Relaxed structures: InSbTe2

In InSbTe2, one Te atom in 14 (site 1 of 2) was replaced by As, Se or Bi. All runs used one cell of 28 atoms, in which the atoms and the lattice relaxed.

InSbTe2 (R3m), relaxed in r2SCAN (VASP):
{"group": "R3m", "cell": {"a": 4.377, "c": 24.231}, "sites": [["In", "3a", 0, 0, 0.9976], ["Sb", "3a", 0, 0, 0.1722], ["Te", "3a", 0, 0, 0.5836], ["Te", "3a", 0, 0, 0.7683]]}

InSbTe2 (R3m), relaxed in PBEsol (VASP):
{"group": "R3m", "cell": {"a": 4.312, "c": 23.472}, "sites": [["In", "3a", 0, 0, 0.9968], ["Sb", "3a", 0, 0, 0.8273], ["Te", "3a", 0, 0, 0.2374], ["Te", "3a", 0, 0, 0.4168]]}

InSbTe2 (R3m), relaxed in MS1 (VASP):
{"group": "R3m", "cell": {"a": 4.345, "c": 23.552}, "sites": [["In", "3a", 0, 0, 0.9978], ["Sb", "3a", 0, 0, 0.8273], ["Te", "3a", 0, 0, 0.2365], ["Te", "3a", 0, 0, 0.4167]]}

As substituting for Te (site 1 of 2) in InSbTe2 (R3m), 1 in 14, relaxed in r2SCAN (VASP):
{"group": "R3", "cell": {"a": 11.45, "c": 23.859}, "sites": [["As", "3a", 0, 0, 0.7204], ["In", "3a", 0, 0, 0.147], ["In", "9b", 0.0471, 0.2241, 0.8058], ["In", "9b", 0.142, 0.7156, 0.1459], ["Sb", "3a", 0, 0, 0.3123], ["Sb", "9b", 0.0471, 0.2413, 0.9805], ["Sb", "9b", 0.1539, 0.7103, 0.3213], ["Te", "3a", 0, 0, 0.9062], ["Te", "9b", 0.049, 0.2415, 0.3947], ["Te", "9b", 0.0491, 0.2397, 0.574], ["Te", "9b", 0.143, 0.716, 0.7271], ["Te", "9b", 0.1481, 0.7192, 0.906]]}

As substituting for Te (site 1 of 2) in InSbTe2 (R3m), 1 in 14, relaxed in PBEsol (VASP):
{"group": "R3", "cell": {"a": 11.255, "c": 23.449}, "sites": [["As", "3a", 0, 0, 0.2772], ["In", "3a", 0, 0, 0.8506], ["In", "9b", 0.0477, 0.8091, 0.5186], ["In", "9b", 0.1532, 0.4412, 0.8568], ["Sb", "3a", 0, 0, 0.6863], ["Sb", "9b", 0.0427, 0.8201, 0.3462], ["Sb", "9b", 0.1424, 0.4257, 0.6851], ["Te", "3a", 0, 0, 0.096], ["Te", "9b", 0.0495, 0.8097, 0.9392], ["Te", "9b", 0.0499, 0.8089, 0.7636], ["Te", "9b", 0.1415, 0.4271, 0.0971], ["Te", "9b", 0.1428, 0.4274, 0.2728]]}

As substituting for Te (site 1 of 2) in InSbTe2 (R3m), 1 in 14, relaxed in MS1 (VASP):
{"group": "R3", "cell": {"a": 11.347, "c": 23.496}, "sites": [["As", "3a", 0, 0, 0.2775], ["In", "3a", 0, 0, 0.8499], ["In", "9b", 0.0462, 0.8089, 0.5191], ["In", "9b", 0.1512, 0.44, 0.8558], ["Sb", "3a", 0, 0, 0.6861], ["Sb", "9b", 0.0416, 0.8204, 0.3459], ["Sb", "9b", 0.1433, 0.4254, 0.685], ["Te", "3a", 0, 0, 0.0964], ["Te", "9b", 0.0498, 0.8087, 0.7635], ["Te", "9b", 0.0503, 0.8093, 0.9393], ["Te", "9b", 0.1414, 0.4278, 0.0971], ["Te", "9b", 0.1424, 0.4273, 0.2735]]}

Se substituting for Te (site 1 of 2) in InSbTe2 (R3m), 1 in 14, relaxed in r2SCAN (VASP):
{"group": "R3", "cell": {"a": 11.524, "c": 24.319}, "sites": [["In", "3a", 0, 0, 0.716], ["In", "9b", 0.049, 0.8102, 0.3827], ["In", "9b", 0.1585, 0.4482, 0.7229], ["Sb", "3a", 0, 0, 0.5415], ["Sb", "9b", 0.0478, 0.8124, 0.2082], ["Sb", "9b", 0.1434, 0.4289, 0.5412], ["Se", "3a", 0, 0, 0.1362], ["Te", "3a", 0, 0, 0.9443], ["Te", "9b", 0.0443, 0.806, 0.6107], ["Te", "9b", 0.0485, 0.8096, 0.7961], ["Te", "9b", 0.1417, 0.427, 0.9456], ["Te", "9b", 0.1425, 0.4268, 0.1294]]}

Se substituting for Te (site 1 of 2) in InSbTe2 (R3m), 1 in 14, relaxed in PBEsol (VASP):
{"group": "R3", "cell": {"a": 11.365, "c": 23.425}, "sites": [["In", "3a", 0, 0, 0.1467], ["In", "9b", 0.0451, 0.224, 0.808], ["In", "9b", 0.1439, 0.7147, 0.1463], ["Sb", "3a", 0, 0, 0.3151], ["Sb", "9b", 0.0479, 0.2381, 0.9827], ["Sb", "9b", 0.1467, 0.7134, 0.3166], ["Se", "3a", 0, 0, 0.7214], ["Te", "3a", 0, 0, 0.9067], ["Te", "9b", 0.048, 0.24, 0.5721], ["Te", "9b", 0.0488, 0.2393, 0.3936], ["Te", "9b", 0.1386, 0.7121, 0.9071], ["Te", "9b", 0.1422, 0.7144, 0.7276]]}

Se substituting for Te (site 1 of 2) in InSbTe2 (R3m), 1 in 14, relaxed in MS1 (VASP):
{"group": "R3", "cell": {"a": 11.467, "c": 23.589}, "sites": [["In", "3a", 0, 0, 0.855], ["In", "9b", 0.0489, 0.8113, 0.5221], ["In", "9b", 0.1549, 0.4427, 0.8607], ["Sb", "3a", 0, 0, 0.6843], ["Sb", "9b", 0.0472, 0.8126, 0.3504], ["Sb", "9b", 0.1432, 0.4287, 0.6841], ["Se", "3a", 0, 0, 0.2778], ["Te", "3a", 0, 0, 0.0922], ["Te", "9b", 0.0442, 0.8051, 0.7576], ["Te", "9b", 0.0474, 0.8091, 0.939], ["Te", "9b", 0.142, 0.4275, 0.0928], ["Te", "9b", 0.1427, 0.4271, 0.2728]]}

Bi substituting for Te (site 1 of 2) in InSbTe2 (R3m), 1 in 14, relaxed in r2SCAN (VASP):
{"group": "R3", "cell": {"a": 11.491, "c": 24.013}, "sites": [["Bi", "3a", 0, 0, 0.2719], ["In", "3a", 0, 0, 0.8501], ["In", "9b", 0.0473, 0.806, 0.5149], ["In", "9b", 0.1361, 0.4248, 0.8492], ["Sb", "3a", 0, 0, 0.685], ["Sb", "9b", 0.0433, 0.8096, 0.3459], ["Sb", "9b", 0.1391, 0.4261, 0.6863], ["Te", "3a", 0, 0, 0.097], ["Te", "9b", 0.0496, 0.8103, 0.9437], ["Te", "9b", 0.0593, 0.8202, 0.7673], ["Te", "9b", 0.1435, 0.4277, 0.0974], ["Te", "9b", 0.1444, 0.4285, 0.2767]]}

Bi substituting for Te (site 1 of 2) in InSbTe2 (R3m), 1 in 14, relaxed in PBEsol (VASP):
{"group": "R3", "cell": {"a": 11.33, "c": 23.556}, "sites": [["Bi", "3a", 0, 0, 0.126], ["In", "3a", 0, 0, 0.7092], ["In", "9b", 0.0465, 0.8094, 0.3762], ["In", "9b", 0.136, 0.4224, 0.7078], ["Sb", "3a", 0, 0, 0.5424], ["Sb", "9b", 0.0459, 0.8139, 0.2057], ["Sb", "9b", 0.1445, 0.4275, 0.5421], ["Te", "3a", 0, 0, 0.9538], ["Te", "9b", 0.0487, 0.8098, 0.7983], ["Te", "9b", 0.0509, 0.8132, 0.6227], ["Te", "9b", 0.1434, 0.4298, 0.1319], ["Te", "9b", 0.1441, 0.43, 0.9541]]}

Bi substituting for Te (site 1 of 2) in InSbTe2 (R3m), 1 in 14, relaxed in MS1 (VASP):
{"group": "R3", "cell": {"a": 11.415, "c": 23.605}, "sites": [["Bi", "3a", 0, 0, 0.127], ["In", "3a", 0, 0, 0.7092], ["In", "9b", 0.0451, 0.8088, 0.3763], ["In", "9b", 0.138, 0.4248, 0.707], ["Sb", "3a", 0, 0, 0.5422], ["Sb", "9b", 0.0448, 0.8126, 0.2056], ["Sb", "9b", 0.1438, 0.4266, 0.542], ["Te", "3a", 0, 0, 0.9535], ["Te", "9b", 0.0493, 0.8097, 0.7985], ["Te", "9b", 0.0517, 0.8136, 0.6229], ["Te", "9b", 0.1434, 0.4291, 0.1323], ["Te", "9b", 0.1435, 0.4298, 0.9543]]}
